Orthorhombic K3B2Ta2NbO12 from first principles

K3B2Ta2NbO12 was derived from K3B2Ta3O12 (P-62m) by replacing 33.3% of the Ta by Nb in an ordered pattern.

How was it computed?
We optimised the atoms and lattice with plane-wave r2SCAN in VASP, keeping the symmetry. We then ran the hybrid B3LYP (VASP) on the result.

Computing times, on virtual CPUs of a shared server
Method | k-points | One run
r2SCAN (VASP) | 3×3×5 | not given
r2SCAN (GPAW) | 3×3×5 | 18 min on 8 CPUs
B3LYP (VASP) | 2×2×3 | not given
One run is the wall time to compute the 20-atom cell from scratch, at fixed geometry with those k-points, plus any analysis of its bands, orbitals and charges, which differs between methods.

The B3LYP k-mesh misses a band edge, which was reached by a step of 0.09 eV along the r2SCAN bands.

Where are the atoms?
The crystal is orthorhombic (Amm2). Its primitive cell in fractional coordinates:
a, b, c = 8.818, 8.82, 3.906 Å; α, β, γ = 90°, 90°, 119.99°
B 0.3329 0.6659 0
B 0.6669 0.3341 0
O 0.8118 0.4979 0
O 0.4961 0.8107 0
O 0.1872 0.6839 0
O 0.3139 0.5021 0
O 0.5033 0.3161 0
O 0.6854 0.1893 0
O 0.7352 0 0.5
O 0.263 0.2632 0.5
O 0.9998 0.7368 0.5
O 0.1809 0 0
O 0.8207 0.8212 0
O 0.9995 0.1788 0
K 0.4068 0 0.5
K 0.5956 0.5977 0.5
K 0.9979 0.4023 0.5
Nb 0.7547 0 0
Ta 0.2473 0.2464 0
Ta 0.0009 0.7536 0

What does the calculation predict?
Band gap (eV): r2SCAN gives 2.88, B3LYP gives 4.14
Formation energy (eV/atom): r2SCAN gives −2.861
Volume per atom (Å³): r2SCAN gives 13.15
Harmonic-mean electron mass (m_e): r2SCAN gives 0.650

In r2SCAN the gap is indirect; the valence edge is mainly O p; the conduction edge is mainly Nb d and Ta d. mBJ in the program VASP has no result, as it failed a test of convergence.

What is known of its stability?
At 0 K, the machine-learned potential MACE-MPA-0 finds it unstable, with imaginary vibration at the zone centre (down to 109i cm⁻¹).